Relaxed structures: GdYP2

Biaxial strain was applied to GdYP2 in the (0001) plane. Positive strain is tensile. Indices refer to the conventional cell of the ordered crystal (R-3m). On the cubic axes of the simpler crystal in which Y and Gd aren't told apart, (0001) is of the type {111}. The atoms and the rest of the lattice relaxed, so that the only stress is the imposed one.

GdYP2 (R-3m), -2.4% biaxial strain in the (0001) plane, spin-polarized, relaxed in PBEsol (VASP):
{"group": "R-3m", "cell": {"a": 3.884, "c": 19.874}, "sites": [["Gd", "3a", 0, 0, 0], ["P", "6c", 0, 0, 0.2495], ["Y", "3b", 0, 0, 0.5]]}

GdYP2 (R-3m), -1.2% biaxial strain in the (0001) plane, spin-polarized, relaxed in PBEsol (VASP):
{"group": "R-3m", "cell": {"a": 3.932, "c": 19.69}, "sites": [["Gd", "3a", 0, 0, 0], ["P", "6c", 0, 0, 0.2495], ["Y", "3b", 0, 0, 0.5]]}

GdYP2 (R-3m), +1.2% biaxial strain in the (0001) plane, spin-polarized, relaxed in PBEsol (VASP):
{"group": "R-3m", "cell": {"a": 4.027, "c": 19.312}, "sites": [["Gd", "3a", 0, 0, 0], ["P", "6c", 0, 0, 0.2496], ["Y", "3b", 0, 0, 0.5]]}

GdYP2 (R-3m), +2.4% biaxial strain in the (0001) plane, spin-polarized, relaxed in PBEsol (VASP):
{"group": "R-3m", "cell": {"a": 4.075, "c": 19.12}, "sites": [["Gd", "3a", 0, 0, 0], ["P", "6c", 0, 0, 0.2496], ["Y", "3b", 0, 0, 0.5]]}

GdYP2 (R-3m), +2.4% biaxial strain in the (0001) plane, other dimensions held, spin-polarized, relaxed in PBEsol (VASP):
{"group": "R-3m", "cell": {"a": 4.075, "c": 19.499}, "sites": [["Gd", "3a", 0, 0, 0], ["P", "6c", 0, 0, 0.2495], ["Y", "3b", 0, 0, 0.5]]}
